Relaxed structures: CI4

A uniaxial stress strained CI4 along [110]. Positive strain is tensile. The atoms and the rest of the lattice relaxed, so that the only stress is the imposed one.

CI4 (I-42m), unstable to distortion according to a learned potential, relaxed in HSE06+D3 (VASP):
{"group": "I-42m", "cell": {"a": 6.452, "c": 9.773}, "sites": [["C", "2a", 0, 0, 0], ["I", "8i", 0.1919, 0.1919, 0.8723]]}

CI4 (I-42m), unstable to distortion according to a learned potential, relaxed in rev-vdW-DF2 (Quantum ESPRESSO):
{"group": "I-42m", "cell": {"a": 6.112, "c": 9.618}, "sites": [["C", "2a", 0, 0, 0], ["I", "8i", 0.2068, 0.2068, 0.8672]]}

CI4 (I-42m), unstable to distortion according to a learned potential, relaxed in LDA (VASP):
{"group": "I-42m", "cell": {"a": 5.904, "c": 9.375}, "sites": [["C", "2a", 0, 0, 0], ["I", "8i", 0.2098, 0.2098, 0.8651]]}

CI4 (I-42m), -1.6% uniaxial strain along [110], relaxed in HSE06+D3 (VASP):
{"group": "Fmm2", "cell": {"a": 8.982, "b": 9.11, "c": 9.831}, "sites": [["C", "4a", 0, 0, 0.0001], ["I", "8c", 0, 0.1922, 0.1271], ["I", "8d", 0.1947, 0, 0.8728]]}

CI4 (I-42m), -1.6% uniaxial strain along [110], relaxed in rev-vdW-DF2 (Quantum ESPRESSO):
{"group": "Fmm2", "cell": {"a": 8.506, "b": 8.61, "c": 9.708}, "sites": [["C", "4a", 0, 0, 0.0002], ["I", "8c", 0, 0.2075, 0.132], ["I", "8d", 0.2095, 0, 0.8679]]}

CI4 (I-42m), -1.6% uniaxial strain along [110], relaxed in r2SCAN+D3(BJ) (VASP):
{"group": "Fmm2", "cell": {"a": 8.664, "b": 8.779, "c": 9.725}, "sites": [["C", "4a", 0, 0, 0.0002], ["I", "8c", 0, 0.2013, 0.1299], ["I", "8d", 0.2036, 0, 0.87]]}

CI4 (I-42m), -1.6% uniaxial strain along [110], relaxed in LDA (VASP):
{"group": "Fmm2", "cell": {"a": 8.213, "b": 8.311, "c": 9.471}, "sites": [["C", "4a", 0, 0, 0.0002], ["I", "8c", 0, 0.2107, 0.134], ["I", "8d", 0.2126, 0, 0.8659]]}

CI4 (I-42m), -0.8% uniaxial strain along [110], relaxed in HSE06+D3 (VASP):
{"group": "Fmm2", "cell": {"a": 9.055, "b": 9.12, "c": 9.801}, "sites": [["C", "4a", 0, 0, 0.0001], ["I", "8c", 0, 0.192, 0.1274], ["I", "8d", 0.1933, 0, 0.8725]]}

CI4 (I-42m), -0.8% uniaxial strain along [110], relaxed in rev-vdW-DF2 (Quantum ESPRESSO):
{"group": "Fmm2", "cell": {"a": 8.575, "b": 8.632, "c": 9.655}, "sites": [["C", "4a", 0, 0, 0.0001], ["I", "8c", 0, 0.207, 0.1325], ["I", "8d", 0.2081, 0, 0.8675]]}

CI4 (I-42m), -0.8% uniaxial strain along [110], relaxed in r2SCAN+D3(BJ) (VASP):
{"group": "Fmm2", "cell": {"a": 8.734, "b": 8.79, "c": 9.682}, "sites": [["C", "4a", 0, 0, 0.0001], ["I", "8c", 0, 0.2011, 0.1303], ["I", "8d", 0.2022, 0, 0.8697]]}

CI4 (I-42m), -0.8% uniaxial strain along [110], relaxed in LDA (VASP):
{"group": "Fmm2", "cell": {"a": 8.28, "b": 8.329, "c": 9.423}, "sites": [["C", "4a", 0, 0, 0.0001], ["I", "8c", 0, 0.2102, 0.1344], ["I", "8d", 0.2112, 0, 0.8655]]}

CI4 (I-42m), +0.8% uniaxial strain along [110], relaxed in HSE06+D3 (VASP):
{"group": "Fmm2", "cell": {"a": 9.131, "b": 9.201, "c": 9.742}, "sites": [["C", "4a", 0, 0, 0], ["I", "8c", 0, 0.1905, 0.128], ["I", "8d", 0.1918, 0, 0.8719]]}

CI4 (I-42m), +0.8% uniaxial strain along [110], relaxed in rev-vdW-DF2 (Quantum ESPRESSO):
{"group": "Fmm2", "cell": {"a": 8.662, "b": 8.713, "c": 9.573}, "sites": [["C", "4a", 0, 0, 0.0001], ["I", "8c", 0, 0.2054, 0.1331], ["I", "8d", 0.2064, 0, 0.8668]]}

CI4 (I-42m), +0.8% uniaxial strain along [110], relaxed in r2SCAN+D3(BJ) (VASP):
{"group": "Fmm2", "cell": {"a": 8.819, "b": 8.875, "c": 9.598}, "sites": [["C", "4a", 0, 0, 0.0001], ["I", "8c", 0, 0.1995, 0.1311], ["I", "8d", 0.2005, 0, 0.8689]]}

CI4 (I-42m), +0.8% uniaxial strain along [110], relaxed in LDA (VASP):
{"group": "Fmm2", "cell": {"a": 8.367, "b": 8.413, "c": 9.331}, "sites": [["C", "4a", 0, 0, 0.0001], ["I", "8c", 0, 0.2086, 0.1352], ["I", "8d", 0.2094, 0, 0.8647]]}

CI4 (I-42m), +1.6% uniaxial strain along [110], relaxed in HSE06+D3 (VASP):
{"group": "Fmm2", "cell": {"a": 9.136, "b": 9.275, "c": 9.713}, "sites": [["C", "4a", 0, 0, 0.0001], ["I", "8c", 0, 0.1891, 0.1283], ["I", "8d", 0.1917, 0, 0.8716]]}

CI4 (I-42m), +1.6% uniaxial strain along [110], relaxed in rev-vdW-DF2 (Quantum ESPRESSO):
{"group": "Fmm2", "cell": {"a": 8.681, "b": 8.782, "c": 9.529}, "sites": [["C", "4a", 0, 0, 0.0002], ["I", "8c", 0, 0.2041, 0.1335], ["I", "8d", 0.206, 0, 0.8664]]}

CI4 (I-42m), +1.6% uniaxial strain along [110], relaxed in r2SCAN+D3(BJ) (VASP):
{"group": "Fmm2", "cell": {"a": 8.833, "b": 8.945, "c": 9.557}, "sites": [["C", "4a", 0, 0, 0.0001], ["I", "8c", 0, 0.1981, 0.1315], ["I", "8d", 0.2002, 0, 0.8685]]}

CI4 (I-42m), +1.6% uniaxial strain along [110], relaxed in LDA (VASP):
{"group": "Fmm2", "cell": {"a": 8.384, "b": 8.48, "c": 9.288}, "sites": [["C", "4a", 0, 0, 0.0003], ["I", "8c", 0, 0.2073, 0.1355], ["I", "8d", 0.2091, 0, 0.8643]]}

CI4 (I-42m), +1.6% uniaxial strain along [110], other dimensions held, relaxed in HSE06+D3 (VASP):
{"group": "Fmm2", "cell": {"a": 9.128, "b": 9.275, "c": 9.77}, "sites": [["C", "4a", 0, 0, 0.0001], ["I", "8c", 0, 0.1891, 0.1277], ["I", "8d", 0.1919, 0, 0.8722]]}

CI4 (I-42m), +1.6% uniaxial strain along [110], other dimensions held, relaxed in rev-vdW-DF2 (Quantum ESPRESSO):
{"group": "Fmm2", "cell": {"a": 8.644, "b": 8.782, "c": 9.617}, "sites": [["C", "4a", 0, 0, 0.0002], ["I", "8c", 0, 0.2039, 0.1327], ["I", "8d", 0.2065, 0, 0.8672]]}

CI4 (I-42m), +1.6% uniaxial strain along [110], other dimensions held, relaxed in r2SCAN+D3(BJ) (VASP):
{"group": "Fmm2", "cell": {"a": 8.805, "b": 8.945, "c": 9.639}, "sites": [["C", "4a", 0, 0, 0.0002], ["I", "8c", 0, 0.1979, 0.1307], ["I", "8d", 0.2006, 0, 0.8692]]}

CI4 (I-42m), +1.6% uniaxial strain along [110], other dimensions held, relaxed in LDA (VASP):
{"group": "Fmm2", "cell": {"a": 8.347, "b": 8.48, "c": 9.378}, "sites": [["C", "4a", 0, 0, 0.0003], ["I", "8c", 0, 0.207, 0.1348], ["I", "8d", 0.2096, 0, 0.865]]}
